Computed properties of Ti2TaPd3Si2Ge (Pm)

This crystal was modelled from Ti2TaPd3Ge3 (Amm2; itself made from TiPdGe by substitution) by replacing 66.7% of the Ge by Si in an ordered pattern.

How was it computed?
We optimised the atoms and lattice with plane-wave r2SCAN in VASP, keeping the symmetry. For comparison we relaxed it with PBEsol (VASP).

Computing times, on virtual CPUs of a shared server
Method | k-points | One run
r2SCAN (VASP) | 9×6×6 | not given
r2SCAN (GPAW) | 9×6×6 | 5.7 min on 8 CPUs
PBEsol (VASP) | 9×6×6 | not given
LAK (VASP) | 9×6×6 | not given
One run is the wall time to compute the 9-atom cell from scratch, at fixed geometry with those k-points, plus any analysis of its bands, orbitals and charges, which differs between methods.

The density of states is a broadened average over interpolated bands, and can be 20% or more from the value at the Fermi level itself. The k-mesh alone can make changes of about 3% in the density of states, so its trend here is hardly resolved.

Where are the atoms?
The crystal is monoclinic (Pm). Its primitive cell in JSON:
{"lattice_angstrom": [[3.7431, 0.0, 0.0], [0.0, 5.5849, 3.2434], [0.0, -5.59, 3.2524]], "species": ["Ti", "Ti", "Si", "Si", "Ge", "Pd", "Pd", "Pd", "Ta"], "fractional": [[0.0, 0.5883, 0.0024], [0.0, 0.9929, 0.583], [0.5, 0.6639, 0.3334], [0.0, 0.0047, 0.0043], [0.5, 0.3335, 0.6651], [0.5, 0.7548, 0.7459], [0.5, 0.2592, 0.0037], [0.5, 0.9867, 0.251], [0.0, 0.416, 0.4112]]}

What does the calculation predict?
Property | Method and value
Formation energy (eV/atom) | r2SCAN gives −0.710, PBEsol gives −0.759
Volume per atom (Å³) | r2SCAN gives 15.09, PBEsol gives 14.82
Density of states within 0.4 eV of E_F (states/eV per atom) | r2SCAN gives 0.53, PBEsol gives 0.58

It has no band gap in r2SCAN, and the states at the Fermi level are mainly Ti d and Pd d.

What is known of its stability?
At 0 K, the machine-learned potential SevenNet-0 finds no imaginary vibration in a supercell of 72 atoms. Its r2SCAN energy of mixing from Ti2TaPd3Ge3 and Ti2TaPd3Si3 in the Amm2 structure is −3 meV/atom.